Relaxed structures: Hf2Ag

The Ag and Hf atoms of Hf2Ag were arranged in different patterns on the sites that they share. All patterns used one cell of 6 atoms, and the atoms and the lattice relaxed.

Hf2Ag (Fmmm), relaxed in PBE (Quantum ESPRESSO):
{"group": "Fmmm", "cell": {"a": 4.554, "b": 4.559, "c": 12.017}, "sites": [["Ag", "4a", 0, 0, 0], ["Hf", "8i", 0, 0, 0.3348]]}

Hf2Ag (Cmmm), relaxed in PBE (Quantum ESPRESSO):
{"group": "Cmmm", "cell": {"a": 4.314, "b": 13.092, "c": 4.361}, "sites": [["Ag", "4i", 0, 0.1717, 0], ["Hf", "2b", 0, 0.5, 0], ["Hf", "2d", 0, 0, 0.5], ["Hf", "4j", 0, 0.332, 0.5]]}

Hf2Ag (Cmcm), relaxed in PBE (Quantum ESPRESSO):
{"group": "Cmcm", "cell": {"a": 4.233, "b": 13.491, "c": 4.312}, "sites": [["Ag", "4c", 0, 0.4219, 0.75], ["Hf", "4c", 0, 0.0809, 0.75], ["Hf", "4c", 0, 0.2453, 0.25]]}
